Relaxed structures: MoSeS

Sheets with different numbers of (001) layers were taken from layered MoSeS, stacked as in the bulk. Indices refer to the conventional cell of the ordered crystal (Pm). On the hexagonal axes of the simpler crystal in which Se and S aren't told apart, (001) is of the type {0001}. Each sheet stands free in vacuum, and its atoms and in-plane lattice relaxed.

MoSeS (Pm), relaxed in PBE+D3(BJ) (VASP):
{"group": "Pm", "cell": {"a": 5.564, "b": 3.218, "c": 6.473, "beta": 107.36}, "sites": [["Mo", "1a", 0.9944, 0, 0], ["Mo", "1b", 0.5051, 0.5, 0.9984], ["S", "1b", 0.7478, 0.5, 0.7489], ["S", "1b", 0.9198, 0.5, 0.2502], ["Se", "1a", 0.2364, 0, 0.7258], ["Se", "1a", 0.4285, 0, 0.2726]]}

A sheet of MoSeS (Pm), 1 layer, relaxed in PBE+D3(BJ) (VASP):
6
Lattice="5.564 0 0 0 3.217 0 0 0 16.3788" pbc="T T F"
Se 3.712 0 6.494
S 0.924 1.609 6.637
Mo 0.03 0 8.189
Mo 2.751 1.609 8.189
S 0.924 1.609 9.741
Se 3.712 0 9.884

A sheet of MoSeS (Pm), 2 layers, relaxed in PBE+D3(BJ) (VASP):
12
Lattice="5.5633 0 0 0 3.2171 0 0 0 22.5573" pbc="T T F"
Se 3.713 0 6.477
S 0.929 1.609 6.617
Mo 0.034 0 8.168
Mo 2.753 1.609 8.174
S 0.922 1.609 9.72
Se 3.72 0 9.862
Se 1.774 0 12.693
S 4.557 1.609 12.836
Mo 3.659 0 14.384
Mo 0.817 1.609 14.387
S 4.553 1.609 15.936
Se 1.779 0 16.08
